Relaxed structures: C6H18F2N2Pd

In C6H18F2N2Pd, every C atom was replaced by Si, Ge, Sn or Pb. Each began in the structure of C6H18F2N2Pd, and the atoms and the lattice relaxed within its symmetry.

C6H18F2N2Pd (C2/m), unstable to distortion according to a learned potential, relaxed in rVV10:
{"group": "C2/m", "cell": {"a": 8.216, "b": 7.396, "c": 7.457, "beta": 96.12}, "sites": [["C", "4i", 0.1741, 0, 0.6788], ["C", "4i", 0.1799, 0.5, 0.4318], ["C", "4i", 0.2365, 0.5, 0.6343], ["F", "4g", 0, 0.273, 0], ["H", "4i", 0.1343, 0.5, 0.7174], ["H", "8j", 0.0975, 0.1197, 0.6452], ["H", "8j", 0.1031, 0.3811, 0.3948], ["H", "8j", 0.1878, 0.1191, 0.3271], ["H", "8j", 0.2091, 0.3901, 0.0833], ["N", "4i", 0.2172, 0, 0.8778], ["Pd", "2a", 0, 0, 0]]}

C6H18F2N2Pd (C2/m), unstable to distortion according to a learned potential, relaxed in r2SCAN+rVV10+SOC:
{"group": "C2/m", "cell": {"a": 8.201, "b": 7.316, "c": 7.273, "beta": 95.31}, "sites": [["C", "4i", 0.1735, 0, 0.6754], ["C", "4i", 0.18, 0.5, 0.4378], ["C", "4i", 0.2342, 0.5, 0.6437], ["F", "4g", 0, 0.2713, 0], ["H", "4i", 0.1316, 0.5, 0.7289], ["H", "8j", 0.0975, 0.1204, 0.6418], ["H", "8j", 0.1038, 0.3806, 0.4], ["H", "8j", 0.1906, 0.1196, 0.3174], ["H", "8j", 0.2115, 0.3898, 0.0845], ["N", "4i", 0.2156, 0, 0.877], ["Pd", "2a", 0, 0, 0]]}

Si6H18F2N2Pd (C2/m), unstable to distortion according to a learned potential, relaxed in rVV10:
{"group": "C2/m", "cell": {"a": 9.504, "b": 7.841, "c": 9.014, "beta": 92.47}, "sites": [["F", "4g", 0, 0.2549, 0], ["H", "4i", 0.0671, 0.5, 0.7943], ["H", "8j", 0.0324, 0.1554, 0.6656], ["H", "8j", 0.1024, 0.3466, 0.4202], ["H", "8j", 0.2112, 0.1542, 0.2185], ["H", "8j", 0.244, 0.1052, 0.9065], ["N", "4i", 0.1837, 0, 0.8784], ["Pd", "2a", 0, 0, 0], ["Si", "4i", 0.1212, 0, 0.6857], ["Si", "4i", 0.1859, 0.5, 0.4684], ["Si", "4i", 0.2087, 0.5, 0.73]]}

Si6H18F2N2Pd (C2/m), unstable to distortion according to a learned potential, relaxed in r2SCAN+rVV10+SOC:
{"group": "C2/m", "cell": {"a": 9.484, "b": 7.873, "c": 8.88, "beta": 92.13}, "sites": [["F", "4g", 0, 0.2491, 0], ["H", "4i", 0.0666, 0.5, 0.7965], ["H", "8j", 0.032, 0.1543, 0.6682], ["H", "8j", 0.1041, 0.3479, 0.4205], ["H", "8j", 0.212, 0.1529, 0.2146], ["H", "8j", 0.2426, 0.1041, 0.9091], ["N", "4i", 0.1831, 0, 0.8807], ["Pd", "2a", 0, 0, 0], ["Si", "4i", 0.1204, 0, 0.688], ["Si", "4i", 0.1873, 0.5, 0.4688], ["Si", "4i", 0.2086, 0.5, 0.7324]]}

Ge6H18F2N2Pd (C2/m), unstable to distortion according to a learned potential, relaxed in rVV10:
{"group": "C2/m", "cell": {"a": 9.746, "b": 7.867, "c": 9.183, "beta": 92.33}, "sites": [["F", "4g", 0, 0.2544, 0], ["Ge", "4i", 0.1144, 0, 0.6777], ["Ge", "4i", 0.1846, 0.5, 0.4729], ["Ge", "4i", 0.2037, 0.5, 0.7402], ["H", "4i", 0.0608, 0.5, 0.805], ["H", "8j", 0.0242, 0.1611, 0.6629], ["H", "8j", 0.1022, 0.3423, 0.4179], ["H", "8j", 0.2136, 0.1585, 0.2099], ["H", "8j", 0.2365, 0.1051, 0.9046], ["N", "4i", 0.1769, 0, 0.881], ["Pd", "2a", 0, 0, 0]]}

Ge6H18F2N2Pd (C2/m), unstable to distortion according to a learned potential, relaxed in r2SCAN+rVV10+SOC:
{"group": "C2/m", "cell": {"a": 9.704, "b": 7.912, "c": 9.009, "beta": 92.08}, "sites": [["F", "4g", 0, 0.2482, 0], ["Ge", "4i", 0.1152, 0, 0.68], ["Ge", "4i", 0.1861, 0.5, 0.4718], ["Ge", "4i", 0.2056, 0.5, 0.7391], ["H", "4i", 0.0634, 0.5, 0.8041], ["H", "8j", 0.0265, 0.1585, 0.6647], ["H", "8j", 0.104, 0.3451, 0.4184], ["H", "8j", 0.2129, 0.1557, 0.2097], ["H", "8j", 0.236, 0.1038, 0.9076], ["N", "4i", 0.1772, 0, 0.8828], ["Pd", "2a", 0, 0, 0]]}

Sn6H18F2N2Pd (C2/m), unstable to distortion according to a learned potential, relaxed in rVV10:
{"group": "C2/m", "cell": {"a": 10.937, "b": 8.86, "c": 10.249, "beta": 117.85}, "sites": [["F", "4g", 0, 0.2252, 0], ["H", "4i", 0.1205, 0.5, 0.6516], ["H", "8j", 0.0186, 0.3404, 0.7993], ["H", "8j", 0.0881, 0.1598, 0.7182], ["H", "8j", 0.1647, 0.1585, 0.3588], ["H", "8j", 0.248, 0.0926, 0.0685], ["N", "4i", 0.194, 0, 0.0093], ["Pd", "2a", 0, 0, 0], ["Sn", "4i", 0.0828, 0.5, 0.2612], ["Sn", "4i", 0.1884, 0, 0.7952], ["Sn", "4i", 0.2318, 0.5, 0.5741]]}

Sn6H18F2N2Pd (C2/m), unstable to distortion according to a learned potential, relaxed in r2SCAN+rVV10+SOC:
{"group": "C2/m", "cell": {"a": 10.917, "b": 9.089, "c": 9.994, "beta": 117.33}, "sites": [["F", "4g", 0, 0.2151, 0], ["H", "4i", 0.1177, 0.5, 0.65], ["H", "8j", 0.0103, 0.3461, 0.8026], ["H", "8j", 0.0865, 0.1543, 0.718], ["H", "8j", 0.1683, 0.153, 0.3575], ["H", "8j", 0.245, 0.0897, 0.0718], ["N", "4i", 0.1925, 0, 0.0118], ["Pd", "2a", 0, 0, 0], ["Sn", "4i", 0.0886, 0.5, 0.2599], ["Sn", "4i", 0.1842, 0, 0.7954], ["Sn", "4i", 0.2304, 0.5, 0.5741]]}

Pb6H18F2N2Pd (C2/m), unstable to distortion according to a learned potential, relaxed in rVV10:
{"group": "C2/m", "cell": {"a": 11.259, "b": 8.868, "c": 10.356, "beta": 121.47}, "sites": [["F", "4g", 0, 0.2252, 0], ["H", "4i", 0.1099, 0.5, 0.6656], ["H", "8j", 0.0232, 0.3309, 0.8295], ["H", "8j", 0.0532, 0.1606, 0.6689], ["H", "8j", 0.1652, 0.1684, 0.3298], ["H", "8j", 0.2347, 0.0924, 0.042], ["N", "4i", 0.176, 0, 0.9837], ["Pb", "4i", 0.068, 0.5, 0.2651], ["Pb", "4i", 0.1719, 0, 0.7555], ["Pb", "4i", 0.2329, 0.5, 0.6014], ["Pd", "2a", 0, 0, 0]]}

Pb6H18F2N2Pd (C2/m), unstable to distortion according to a learned potential, relaxed in r2SCAN+rVV10+SOC:
{"group": "C2/m", "cell": {"a": 11.188, "b": 9.036, "c": 10.066, "beta": 119.66}, "sites": [["F", "4g", 0, 0.2169, 0], ["H", "4i", 0.1086, 0.5, 0.6594], ["H", "8j", 0.0091, 0.3364, 0.8224], ["H", "8j", 0.0634, 0.1565, 0.6887], ["H", "8j", 0.1705, 0.1599, 0.3352], ["H", "8j", 0.2367, 0.0903, 0.0555], ["N", "4i", 0.1809, 0, 0.9969], ["Pb", "4i", 0.0791, 0.5, 0.2623], ["Pb", "4i", 0.1734, 0, 0.7675], ["Pb", "4i", 0.2287, 0.5, 0.5923], ["Pd", "2a", 0, 0, 0]]}
